RbReN2F2 (C2/c)

RbReN2F2 was built from CsReN2F2 (C2/c; itself made from CsReO4 by substitution) by replacing Cs by Rb.

The geometry is from PBEsol (VASP, 520 eV cutoff) under symmetry constraints. Single-point runs followed with the hybrid HSE06@PBE (GPAW) and revTPSS (VASP). Values from the machine-learned potential PET-MAD-S 1.6 follow a separate relaxation.

Computing times, on virtual CPUs of a shared server
Method | k-points | One run
PBEsol (VASP) | 4×4×4 | not given
revTPSS (VASP) | 4×4×4 | not given
HSE06@PBE (GPAW) | 3×3×2 | 2.8 min on 4 CPUs
PET-MAD-S 1.6 | n/a | under 1 s on 1 CPU
One run is the wall time to compute the 12-atom cell from scratch, at fixed geometry with those k-points, plus any analysis of its bands, orbitals and charges, which differs between methods.

A machine-learned potential finds that this structure, once disturbed, distorts and gains at least 94 meV per atom. Spin-orbit coupling is left out of the properties listed below, though the crystal holds Re.

Property | Method and value
Band gap (eV) | PBEsol gives 1.11, HSE06@PBE gives 2.10, revTPSS gives 1.22
Formation energy (eV/atom) | PBEsol gives −1.077, PET-MAD-S 1.6 gives −1.275
Volume per atom (Å³) | PBEsol gives 16.83, PET-MAD-S 1.6 gives 17.38
Bulk modulus (GPa) | PET-MAD-S 1.6 gives 37

In PBEsol the gap is indirect; the valence edge is mainly N p; the conduction edge is mainly Re d. In Quantum ESPRESSO, PBEsol gives a band gap of 1.21 eV.

At 0 K, PBEsol finds it unstable, with imaginary vibration at the zone centre (down to 199i cm⁻¹).

Monoclinic, C2/c (No. 15), with a = 8.927 Å, b = 7.746 Å, c = 6.223 Å, β = 110.2°
N 8f (0.001, 0.173, 0.477)
F 8f (0.276, 0.477, 0.139)
Rb 4e (0, 0.521, 1/4)
Re 4e (0, 0.039, 1/4)

Re has 2 F at 1.94 and 2 N at 1.75 Å.